Relaxed structures: ScNbC2

Films of ScNbC2 with (11-20) faces were cut to different thicknesses. Each has the bulk's composition, and bare surfaces. Indices refer to the conventional cell of the ordered crystal (P63/mmc). The in-plane lattice was held at the bulk's, and all atoms relaxed.

The (11-20) surface of ScNbC2 (P63/mmc), 4.8 Å film, relaxed in r2SCAN:
24
Lattice="10.4393 0 0 0 5.5908 0 0 0 16.2125" pbc="T T F"
C 1.835 1.148 6.385
C 3.385 1.148 6.385
C 7.055 4.443 6.385
C 8.604 4.443 6.385
Sc 0 2.795 6.535
Sc 5.22 2.795 6.535
Nb 7.829 0.763 6.681
Nb 2.61 4.828 6.681
Sc 0 0 8.106
Sc 5.22 0 8.106
C 6.432 1.804 8.106
C 9.227 1.804 8.106
Nb 2.61 2.162 8.106
Nb 7.829 3.429 8.106
C 1.212 3.787 8.106
C 4.008 3.787 8.106
Nb 7.829 0.763 9.531
Nb 2.61 4.828 9.531
Sc 0 2.795 9.677
Sc 5.22 2.795 9.677
C 1.835 1.148 9.828
C 3.385 1.148 9.828
C 7.055 4.443 9.828
C 8.604 4.443 9.828

The (11-20) surface of ScNbC2 (P63/mmc), 4.8 Å film, relaxed in PBEsol:
24
Lattice="10.2761 0 0 0 5.5645 0 0 0 16.2125" pbc="T T F"
C 1.807 1.112 6.391
C 3.331 1.112 6.391
C 6.945 4.453 6.391
C 8.469 4.453 6.391
Sc 0 2.782 6.538
Sc 5.138 2.782 6.538
Nb 7.707 0.81 6.679
Nb 2.569 4.754 6.679
Sc 0 0 8.106
Sc 5.138 0 8.106
C 6.338 1.803 8.106
C 9.076 1.803 8.106
Nb 2.569 2.127 8.106
Nb 7.707 3.438 8.106
C 1.2 3.761 8.106
C 3.938 3.761 8.106
Nb 7.707 0.81 9.533
Nb 2.569 4.754 9.533
Sc 0 2.782 9.674
Sc 5.138 2.782 9.674
C 1.807 1.112 9.822
C 3.331 1.112 9.822
C 6.945 4.453 9.822
C 8.469 4.453 9.822

The (11-20) surface of ScNbC2 (P63/mmc), 6.4 Å film, relaxed in r2SCAN:
32
Lattice="10.4393 0 0 0 5.5908 0 0 0 17.8187" pbc="T T F"
C 1.817 1.13 6.458
C 3.402 1.13 6.458
C 7.037 4.46 6.458
C 8.622 4.46 6.458
Nb 7.829 0.775 6.633
Sc 0 2.795 6.568
Sc 5.22 2.795 6.568
Nb 2.61 4.815 6.633
C 6.483 1.808 8.014
C 9.176 1.808 8.014
C 1.263 3.783 8.014
C 3.957 3.783 8.014
Sc 0 0 8.082
Sc 5.22 0 8.082
Nb 2.61 2.037 8.231
Nb 7.829 3.554 8.231
Nb 7.829 0.759 9.588
Nb 2.61 4.832 9.588
Sc 0 2.795 9.737
Sc 5.22 2.795 9.737
C 1.263 0.988 9.805
C 3.957 0.988 9.805
C 6.483 4.603 9.805
C 9.176 4.603 9.805
Nb 2.61 2.02 11.186
Nb 7.829 3.571 11.186
Sc 0 0 11.251
Sc 5.22 0 11.251
C 7.037 1.665 11.361
C 8.622 1.665 11.361
C 1.817 3.926 11.361
C 3.402 3.926 11.361

The (11-20) surface of ScNbC2 (P63/mmc), 6.4 Å film, relaxed in PBEsol:
32
Lattice="10.2761 0 0 0 5.5645 0 0 0 17.8187" pbc="T T F"
C 1.798 1.095 6.469
C 3.341 1.095 6.469
C 6.936 4.47 6.469
C 8.479 4.47 6.469
Nb 7.707 0.835 6.625
Sc 0 2.782 6.579
Sc 5.138 2.782 6.579
Nb 2.569 4.73 6.625
C 6.39 1.814 8.034
C 9.024 1.814 8.034
C 1.252 3.751 8.034
C 3.886 3.751 8.034
Sc 0 0 8.057
Sc 5.138 0 8.057
Nb 2.569 2.003 8.252
Nb 7.707 3.562 8.252
Nb 7.707 0.779 9.567
Nb 2.569 4.785 9.567
C 1.252 0.969 9.785
C 3.886 0.969 9.785
Sc 0 2.782 9.762
Sc 5.138 2.782 9.762
C 6.39 4.596 9.785
C 9.024 4.596 9.785
Sc 0 0 11.24
Sc 5.138 0 11.24
Nb 2.569 1.948 11.193
Nb 7.707 3.617 11.193
C 6.936 1.687 11.35
C 8.479 1.687 11.35
C 1.798 3.877 11.35
C 3.341 3.877 11.35

The (11-20) surface of ScNbC2 (P63/mmc), 8.0 Å film, relaxed in r2SCAN:
40
Lattice="10.4393 0 0 0 5.5908 0 0 0 19.425" pbc="T T F"
C 1.826 1.096 6.458
C 3.393 1.096 6.458
C 7.046 4.495 6.458
C 8.613 4.495 6.458
Sc 0 2.795 6.557
Sc 5.22 2.795 6.557
Nb 7.829 0.829 6.659
Nb 2.61 4.762 6.659
C 6.494 1.815 8.006
C 9.165 1.815 8.006
C 1.274 3.776 8.006
C 3.945 3.776 8.006
Sc 0 0 8.079
Sc 5.22 0 8.079
Nb 2.61 2.021 8.22
Nb 7.829 3.57 8.22
Nb 7.829 0.772 9.712
C 1.298 0.957 9.712
C 3.921 0.957 9.712
Sc 0 2.795 9.712
Sc 5.22 2.795 9.712
C 6.518 4.634 9.712
C 9.141 4.634 9.712
Nb 2.61 4.819 9.712
Nb 2.61 2.021 11.205
Nb 7.829 3.57 11.205
Sc 0 0 11.346
Sc 5.22 0 11.346
C 6.494 1.815 11.419
C 9.165 1.815 11.419
C 1.274 3.776 11.419
C 3.945 3.776 11.419
Nb 7.829 0.829 12.766
Nb 2.61 4.762 12.766
Sc 0 2.795 12.868
Sc 5.22 2.795 12.868
C 1.826 1.096 12.967
C 3.393 1.096 12.967
C 7.046 4.495 12.967
C 8.613 4.495 12.967

The (11-20) surface of ScNbC2 (P63/mmc), 8.0 Å film, relaxed in PBEsol:
40
Lattice="10.2761 0 0 0 5.5645 0 0 0 19.425" pbc="T T F"
C 1.803 1.056 6.474
C 3.335 1.056 6.474
C 6.941 4.508 6.474
C 8.473 4.508 6.474
Sc 0 2.782 6.572
Sc 5.138 2.782 6.572
Nb 7.707 0.881 6.652
Nb 2.569 4.683 6.652
C 6.401 1.816 8.034
C 9.013 1.816 8.034
C 1.263 3.748 8.034
C 3.875 3.748 8.034
Sc 0 0 8.053
Sc 5.138 0 8.053
Nb 2.569 1.986 8.241
Nb 7.707 3.578 8.241
Nb 7.707 0.827 9.712
C 1.285 0.95 9.712
C 3.853 0.95 9.712
Sc 0 2.782 9.712
Sc 5.138 2.782 9.712
C 6.423 4.614 9.712
C 8.991 4.614 9.712
Nb 2.569 4.737 9.712
Nb 2.569 1.986 11.184
Nb 7.707 3.578 11.184
Sc 0 0 11.372
Sc 5.138 0 11.372
C 6.401 1.816 11.391
C 9.013 1.816 11.391
C 1.263 3.748 11.391
C 3.875 3.748 11.391
Nb 7.707 0.881 12.773
Nb 2.569 4.683 12.773
Sc 0 2.782 12.853
Sc 5.138 2.782 12.853
C 1.803 1.056 12.951
C 3.335 1.056 12.951
C 6.941 4.508 12.951
C 8.473 4.508 12.951
